Tetragonal Sc5Ga3 from first principles

Sc5Ga3 was built from Sc5Al3 (P4/mmm) by replacing Al by Ga.

ABINIT relaxed the cell in PBEsol, with PseudoDojo v0.4.1 norm-conserving pseudopotentials, a 42 Ha cutoff and 0.1 eV Gaussian smearing. A copy was also relaxed with the machine-learned potential MACE-MPA-0.

Computing times, on virtual CPUs of a shared Intel Xeon server
Method | k-points | One run
PBEsol (ABINIT) | 12×12×2 | 13 min on 16 CPUs
r2SCAN (VASP) | 12×12×2 | not given
TM (VASP) | 12×12×2 | not given
MACE-MPA-0 | n/a | under 1 s on 1 CPU
One run is the wall time to compute the 8-atom cell from scratch, at fixed geometry with those k-points, plus any analysis of its bands, orbitals and charges, which differs between methods.

The density of states is a broadened average over interpolated bands, and can be 20% or more from the value at the Fermi level itself.

The crystal is tetragonal (P4/mmm). Its primitive cell in extended XYZ format, in Å:
8
Lattice="3.1327 0 0 0 3.1327 0 0 0 15.9811" pbc="T T T"
Ga 0 0 7.991
Ga 1.566 1.566 1.868
Ga 1.566 1.566 14.114
Sc 0 0 0
Sc 0 0 3.706
Sc 0 0 12.275
Sc 1.566 1.566 6.132
Sc 1.566 1.566 9.849

At 0 K, MACE-MPA-0 finds a vibration that is very soft or unstable.

Method | Formation energy (eV/atom) | Volume per atom (Å³) | Bulk modulus (GPa) | Density of states at E_F (states/eV per atom)
PBEsol | n/a | 19.60 | n/a | 0.82
MACE-MPA-0 | −0.466 | 20.75 | 68 | n/a

It has no band gap in PBEsol. PBEsol in the program GPAW has no result, as it didn't converge within the allowed steps.